Computed properties of Ca2HgNAs (P4/mmm)

Ca2HgNAs was modelled from Ca2ZnNSb (P4/mmm) by replacing Zn by Hg, then replacing Sb by As.

Our DFT code relaxed the cell in PBEsol, with our DFT code's soft PAW datasets, plane waves to 420 eV, Gaussian smearing of 0.1 eV. A copy was also relaxed with the hybrid HSE06 (our DFT code), the machine-learned potential PET-OMAD-S and r2SCAN (our DFT code).

Computing times, on virtual CPUs of a shared Intel Xeon server
Method | k-points | One run
PBEsol (our DFT code) | 7×7×8 | 32 s on 1 CPU
r2SCAN (our DFT code) | 7×7×8 | 28 s on 1 CPU
TM (VASP) | 7×7×8 | not given
HSE06 (our DFT code) | 6×6×7 | 73 s on 2 CPUs
PET-OMAD-S | n/a | under 1 s on 1 CPU
One run is the wall time to compute the 5-atom cell from scratch, at fixed geometry with those k-points, plus any analysis of its bands, orbitals and charges, which differs between methods.

A machine-learned potential finds that this structure, once disturbed, distorts and gains at least 10 meV per atom. HSE06 tends to make a metal's bands too wide and its moments too large, so a GGA is often nearer to measurement. The density of states is a broadened average over interpolated bands, and can be 20% or more from the value at the Fermi level itself.

Formation energy (eV/atom): PBEsol gives −0.669, HSE06 gives −0.623, PET-OMAD-S gives −0.690, r2SCAN gives −0.741
Volume per atom (Å³): PBEsol gives 19.86, HSE06 gives 20.38, PET-OMAD-S gives 19.81, r2SCAN gives 20.39
Bulk modulus (GPa): PBEsol gives 71, HSE06 gives 70, PET-OMAD-S gives 68, r2SCAN gives 71
Density of states at E_F (states/eV per atom): PBEsol gives 0.24, HSE06 gives 0.11, r2SCAN gives 0.20
Shear modulus (GPa): PBEsol gives 41, HSE06 gives 44, PET-OMAD-S gives 42, r2SCAN gives 42
Debye temperature from elasticity (K): PBEsol gives 314, HSE06 gives 326, PET-OMAD-S gives 318, r2SCAN gives 319

It has no band gap in PBEsol, and the states at the Fermi level are mainly As p. It has none in HSE06 either.

At 0 K, PBEsol finds no imaginary vibration at the zone centre, though PET-OMAD-S finds it unstable, with imaginary vibration at the zone centre (down to 54i cm⁻¹).

The crystal is tetragonal (P4/mmm). Its primitive cell in POSCAR format:
Ca2HgNAs
1.0
4.7875 0 0
0 4.7875 0
0 0 4.3329
N Ca Hg As
1 2 1 1
Direct
0 0 0.5
0 0.5 0.5
0.5 0 0.5
0 0 0
0.5 0.5 0